Relaxed structures: LiBr

In LiBr, a fraction x of the Li atoms was replaced by K. Every composition used one cell of 8 atoms with 4 of these sites, and the atoms and the lattice relaxed.

LiBr (Fm-3m), relaxed in PBE (VASP):
{"group": "Fm-3m", "cell": {"a": 5.506}, "sites": [["Br", "4b", 0, 0, 0.5], ["Li", "4a", 0, 0, 0]]}

KLi3Br4 (Pm-3m), unstable to distortion according to a learned potential, relaxed in PBE (VASP):
{"group": "Pm-3m", "cell": {"a": 5.963}, "sites": [["Br", "1b", 0.5, 0.5, 0.5], ["Br", "3d", 0, 0, 0.5], ["K", "1a", 0, 0, 0], ["Li", "3c", 0, 0.5, 0.5]]}

KLi3Br4 (Pm-3m), unstable to distortion according to a learned potential, relaxed in r2SCAN (VASP):
{"group": "Pm-3m", "cell": {"a": 5.9}, "sites": [["Br", "1b", 0.5, 0.5, 0.5], ["Br", "3d", 0, 0, 0.5], ["K", "1a", 0, 0, 0], ["Li", "3c", 0, 0.5, 0.5]]}

KLi3Br4 (Pm-3m), unstable to distortion according to a learned potential, relaxed in PBE+D3 (SIESTA):
{"group": "Pm-3m", "cell": {"a": 5.868}, "sites": [["Br", "1b", 0.5, 0.5, 0.5], ["Br", "3d", 0, 0, 0.5], ["K", "1a", 0, 0, 0], ["Li", "3c", 0, 0.5, 0.5]]}

KLiBr2 (P4/mmm), relaxed in PBEsol (Quantum ESPRESSO):
{"group": "P4/mmm", "cell": {"a": 4.336, "c": 6.122}, "sites": [["Br", "1b", 0, 0, 0.5], ["Br", "1c", 0.5, 0.5, 0], ["K", "1a", 0, 0, 0], ["Li", "1d", 0.5, 0.5, 0.5]]}

KLiBr2 (P4/mmm), relaxed in PBE (VASP):
{"group": "P4/mmm", "cell": {"a": 4.44, "c": 6.267}, "sites": [["Br", "1b", 0, 0, 0.5], ["Br", "1c", 0.5, 0.5, 0], ["K", "1a", 0, 0, 0], ["Li", "1d", 0.5, 0.5, 0.5]]}

KLiBr2 (P4/mmm), relaxed in r2SCAN (VASP):
{"group": "P4/mmm", "cell": {"a": 4.393, "c": 6.203}, "sites": [["Br", "1b", 0, 0, 0.5], ["Br", "1c", 0.5, 0.5, 0], ["K", "1a", 0, 0, 0], ["Li", "1d", 0.5, 0.5, 0.5]]}

KLiBr2 (P4/mmm), relaxed in PBE+D3 (SIESTA):
{"group": "P4/mmm", "cell": {"a": 4.378, "c": 6.173}, "sites": [["Br", "1b", 0, 0, 0.5], ["Br", "1c", 0.5, 0.5, 0], ["K", "1a", 0, 0, 0], ["Li", "1d", 0.5, 0.5, 0.5]]}

K3LiBr4 (Pm-3m), unstable to distortion according to a learned potential, relaxed in PBE (VASP):
{"group": "Pm-3m", "cell": {"a": 6.515}, "sites": [["Br", "1a", 0, 0, 0], ["Br", "3c", 0, 0.5, 0.5], ["K", "3d", 0, 0, 0.5], ["Li", "1b", 0.5, 0.5, 0.5]]}

K3LiBr4 (Pm-3m), unstable to distortion according to a learned potential, relaxed in r2SCAN (VASP):
{"group": "Pm-3m", "cell": {"a": 6.426}, "sites": [["Br", "1a", 0, 0, 0], ["Br", "3c", 0, 0.5, 0.5], ["K", "3d", 0, 0, 0.5], ["Li", "1b", 0.5, 0.5, 0.5]]}

K3LiBr4 (Pm-3m), unstable to distortion according to a learned potential, relaxed in PBE+D3 (SIESTA):
{"group": "Pm-3m", "cell": {"a": 6.433}, "sites": [["Br", "1a", 0, 0, 0], ["Br", "3c", 0, 0.5, 0.5], ["K", "3d", 0, 0, 0.5], ["Li", "1b", 0.5, 0.5, 0.5]]}

KBr (Fm-3m), relaxed in PBE+D3 (SIESTA):
{"group": "Fm-3m", "cell": {"a": 6.647}, "sites": [["Br", "4b", 0, 0, 0.5], ["K", "4a", 0, 0, 0]]}
